Relaxed structures: ZnSnAs2

The amount of Sc in ZnSnAs2 was varied, by putting it in place of one Zn atom in cells of 40 and 16 atoms. In each cell the atoms and the lattice relaxed.

ZnSnAs2 (I-42d), relaxed in r2SCAN+D3(BJ)-ATM (our DFT code):
{"group": "I-42d", "cell": {"a": 5.839, "c": 11.72}, "sites": [["As", "8d", 0.2264, 0.25, 0.125], ["Sn", "4b", 0, 0, 0.5], ["Zn", "4a", 0, 0, 0]]}

ZnSnAs2 (I-42d), relaxed in SCAN+rVV10 (VASP):
{"group": "I-42d", "cell": {"a": 5.836, "c": 11.734}, "sites": [["As", "8d", 0.2242, 0.25, 0.125], ["Sn", "4b", 0, 0, 0.5], ["Zn", "4a", 0, 0, 0]]}

ZnSnAs2 (I-42d), relaxed in rev-vdW-DF2 (CP2K):
{"group": "I-42d", "cell": {"a": 5.942, "c": 11.976}, "sites": [["As", "8d", 0.2241, 0.25, 0.125], ["Sn", "4b", 0, 0, 0.5], ["Zn", "4a", 0, 0, 0]]}

Sc substituting for Zn in ZnSnAs2 (I-42d), 10% Sc, relaxed in r2SCAN (our DFT code):
{"group": "I-4", "cell": {"a": 13.2, "c": 11.856}, "sites": [["As", "8g", 0.039, 0.3559, 0.3761], ["As", "8g", 0.0451, 0.8407, 0.6242], ["As", "8g", 0.0569, 0.8502, 0.1321], ["As", "8g", 0.0603, 0.3454, 0.8745], ["As", "8g", 0.2408, 0.7551, 0.3762], ["Sc", "2a", 0, 0, 0], ["Sn", "2b", 0, 0, 0.5], ["Sn", "2d", 0, 0.5, 0.75], ["Sn", "8g", 0.0998, 0.6965, 0.998], ["Sn", "8g", 0.1029, 0.2022, 0.2536], ["Zn", "2c", 0, 0.5, 0.25], ["Zn", "8g", 0.0993, 0.2028, 0.747], ["Zn", "8g", 0.1004, 0.7006, 0.5006]]}

Sc substituting for Zn in ZnSnAs2 (I-42d), 10% Sc, relaxed in PBEsol (our DFT code):
{"group": "I-4", "cell": {"a": 13.139, "c": 11.82}, "sites": [["As", "8g", 0.0381, 0.3565, 0.3761], ["As", "8g", 0.0446, 0.8397, 0.6241], ["As", "8g", 0.0574, 0.8511, 0.1324], ["As", "8g", 0.0613, 0.3449, 0.8746], ["As", "8g", 0.2398, 0.7555, 0.3762], ["Sc", "2a", 0, 0, 0], ["Sn", "2b", 0, 0, 0.5], ["Sn", "2d", 0, 0.5, 0.75], ["Sn", "8g", 0.0998, 0.6968, 0.9979], ["Sn", "8g", 0.1031, 0.2022, 0.2538], ["Zn", "2c", 0, 0.5, 0.25], ["Zn", "8g", 0.0993, 0.2028, 0.7471], ["Zn", "8g", 0.1003, 0.7005, 0.5005]]}

Sc substituting for Zn in ZnSnAs2 (I-42d), 10% Sc, relaxed in r2SCAN+D3(BJ)-ATM (our DFT code):
{"group": "I-4", "cell": {"a": 13.144, "c": 11.808}, "sites": [["As", "8g", 0.0388, 0.356, 0.3761], ["As", "8g", 0.045, 0.8406, 0.6242], ["As", "8g", 0.057, 0.8502, 0.1323], ["As", "8g", 0.0605, 0.3453, 0.8745], ["As", "8g", 0.2407, 0.7552, 0.3763], ["Sc", "2a", 0, 0, 0], ["Sn", "2b", 0, 0, 0.5], ["Sn", "2d", 0, 0.5, 0.75], ["Sn", "8g", 0.0998, 0.6965, 0.998], ["Sn", "8g", 0.103, 0.2022, 0.2537], ["Zn", "2c", 0, 0.5, 0.25], ["Zn", "8g", 0.0993, 0.2028, 0.747], ["Zn", "8g", 0.1004, 0.7006, 0.5005]]}

Sc substituting for Zn in ZnSnAs2 (I-42d), 10% Sc, relaxed in HSE06 (VASP):
{"group": "I-4", "cell": {"a": 13.215, "c": 11.866}, "sites": [["As", "8g", 0.0404, 0.3552, 0.3759], ["As", "8g", 0.0458, 0.8421, 0.6242], ["As", "8g", 0.0561, 0.8493, 0.1316], ["As", "8g", 0.0589, 0.3461, 0.8745], ["As", "8g", 0.242, 0.7545, 0.3759], ["Sc", "2a", 0, 0, 0], ["Sn", "2b", 0, 0, 0.5], ["Sn", "2d", 0, 0.5, 0.75], ["Sn", "8g", 0.1, 0.6966, 0.9979], ["Sn", "8g", 0.1028, 0.2019, 0.2534], ["Zn", "2c", 0, 0.5, 0.25], ["Zn", "8g", 0.0991, 0.2028, 0.7472], ["Zn", "8g", 0.1004, 0.7005, 0.5004]]}

Sc substituting for Zn in ZnSnAs2 (I-42d), 10% Sc, relaxed in rev-vdW-DF2 (CP2K):
{"group": "I-4", "cell": {"a": 13.37, "c": 12.05}, "sites": [["As", "8g", 0.0381, 0.3563, 0.3759], ["As", "8g", 0.0444, 0.8398, 0.6244], ["As", "8g", 0.0574, 0.8527, 0.1313], ["As", "8g", 0.0614, 0.3453, 0.875], ["As", "8g", 0.2395, 0.7556, 0.3761], ["Sc", "2a", 0, 0, 0], ["Sn", "2b", 0, 0, 0.5], ["Sn", "2d", 0, 0.5, 0.75], ["Sn", "8g", 0.1, 0.697, 0.9982], ["Sn", "8g", 0.1028, 0.2019, 0.2532], ["Zn", "2c", 0, 0.5, 0.25], ["Zn", "8g", 0.0992, 0.2036, 0.7474], ["Zn", "8g", 0.1, 0.7012, 0.5007]]}

Sc substituting for Zn in ZnSnAs2 (I-42d), 25% Sc, relaxed in r2SCAN (our DFT code):
16
Lattice="2.9695 2.9704 -5.9657 -2.9695 -2.9704 -5.9657 -5.9643 5.9662 0" pbc="T T T"
As -4.558 4.519 -10.535
As -1.346 1.475 -10.41
Sc -5.958 2.989 -8.935
Sn -2.989 5.96 -8.947
As 1.474 1.638 -7.484
As -1.487 4.315 -7.484
As -1.575 -1.565 -7.377
As -4.377 1.578 -7.377
Sn -0.018 0.06 -5.969
Zn -2.908 2.994 -5.957
Zn 2.895 2.96 -5.957
Sn 0.006 5.893 -5.969
As -4.389 4.431 -4.57
As -1.636 1.508 -4.445
Zn -2.976 0.006 -2.982
Sn -0.006 2.977 -2.987

Sc substituting for Zn in ZnSnAs2 (I-42d), 25% Sc, relaxed in PBEsol (our DFT code):
16
Lattice="2.9539 2.9536 -5.9423 -2.9539 -2.9536 -5.9423 -5.9388 5.9382 0" pbc="T T T"
As -4.551 4.498 -10.496
As -1.329 1.468 -10.37
Sc -5.931 2.977 -8.898
Sn -2.977 5.93 -8.911
As 1.467 1.644 -7.46
As -1.482 4.278 -7.46
As -4.355 1.589 -7.342
As -7.507 4.364 -7.342
Sn -0.016 0.061 -5.947
Zn 2.876 2.94 -5.93
Zn -2.891 2.982 -5.93
Sn 0 5.861 -5.947
As -4.358 4.409 -4.554
As -1.641 1.501 -4.428
Zn -2.962 0.008 -2.976
Sn -0.008 2.961 -2.97

Sc substituting for Zn in ZnSnAs2 (I-42d), 25% Sc, relaxed in r2SCAN+D3(BJ)-ATM (our DFT code):
16
Lattice="2.9552 2.9577 -5.9408 -2.9552 -2.9577 -5.9408 -5.9384 5.9434 0" pbc="T T T"
As -4.533 4.503 -10.494
As -1.336 1.467 -10.366
Sc -5.931 2.979 -8.903
Sn -2.976 5.936 -8.904
As 1.465 1.633 -7.451
As -1.479 4.296 -7.451
As -1.569 -1.564 -7.348
As -4.356 1.578 -7.348
Sn -0.024 0.06 -5.944
Zn 2.882 2.945 -5.93
Zn -2.896 2.985 -5.93
Sn 0.01 5.87 -5.944
As -4.375 4.412 -4.553
As -1.634 1.505 -4.425
Zn -2.962 0.007 -2.97
Sn -0.007 2.965 -2.974

Sc substituting for Zn in ZnSnAs2 (I-42d), 25% Sc, relaxed in HSE06 (VASP):
16
Lattice="2.9757 2.9844 -5.981 -2.9757 -2.9844 -5.981 -5.9527 5.9702 0" pbc="T T T"
As -4.528 4.513 -10.548
As -1.368 1.477 -10.441
Sc -5.952 2.985 -8.952
Sn -2.977 5.97 -8.968
As 1.482 1.626 -7.503
As -1.483 4.344 -7.503
As -1.576 -1.557 -7.397
As -4.376 1.558 -7.397
Sn -0.015 0.059 -5.991
Zn -2.907 3.002 -5.97
Zn 2.907 2.967 -5.97
Sn 0.014 5.91 -5.991
As -4.401 4.442 -4.567
As -1.608 1.508 -4.46
Zn -2.976 0 -3
Sn 0 2.985 -3.001

Sc substituting for Zn in ZnSnAs2 (I-42d), 25% Sc, relaxed in rev-vdW-DF2 (CP2K):
16
Lattice="3.0101 3.0011 -6.0614 -3.0101 -3.0011 -6.0614 -6.0567 6.0387 0" pbc="T T T"
As -4.634 4.559 -10.696
As -1.338 1.514 -10.58
Sn -3.037 6.03 -9.085
Zn -0.009 3.01 -9.046
As 1.507 1.671 -7.591
As -1.525 4.349 -7.591
As -4.439 1.638 -7.526
As -7.656 4.419 -7.526
Sn -0.035 0.052 -6.086
Zn -2.965 3.034 -6.021
Zn 2.947 2.986 -6.021
As -4.451 4.499 -4.635
As -1.69 1.505 -4.519
Sn -0.009 3.01 -3.064
Sc -3.037 6.03 -3.032
Sn -2.993 2.968 -0.025
